Relaxed structures: NaHoO2

The Na and Ho atoms of NaHoO2 were arranged in different patterns on the sites that they share. All patterns used one cell of 16 atoms with 8 of these sites, and the atoms and the lattice relaxed.

NaHoO2 (C2/m), P2/m order with 50% unlike pairs, spin-polarized, relaxed in PBEsol (VASP):
{"group": "C2/m", "cell": {"a": 5.85, "b": 3.378, "c": 5.827, "beta": 109.54}, "sites": [["Ho", "2d", 0, 0.5, 0.5], ["Na", "2a", 0, 0, 0], ["O", "4i", 0.2372, 0, 0.7119]]}

NaHoO2 (C2/m), P2/m order with 50% unlike pairs, spin-polarized, relaxed in r2SCAN (our DFT code):
{"group": "C2/m", "cell": {"a": 5.878, "b": 3.394, "c": 5.83, "beta": 109.62}, "sites": [["Ho", "2d", 0, 0.5, 0.5], ["Na", "2a", 0, 0, 0], ["O", "4i", 0.2377, 0, 0.7132]]}
